Relaxed structures: NaLiGa2Te4

The Li and Ga atoms of NaLiGa2Te4 were arranged in different patterns on the sites that they share. All patterns used one cell of 16 atoms with 6 of these sites, and the atoms and the lattice relaxed.

NaLiGa2Te4 (I-42m), relaxed in PBEsol (Quantum ESPRESSO):
{"group": "I-42m", "cell": {"a": 6.023, "c": 13.889}, "sites": [["Ga", "4d", 0, 0.5, 0.25], ["Li", "2a", 0, 0, 0], ["Na", "2b", 0, 0, 0.5], ["Te", "8i", 0.236, 0.236, 0.8623]]}
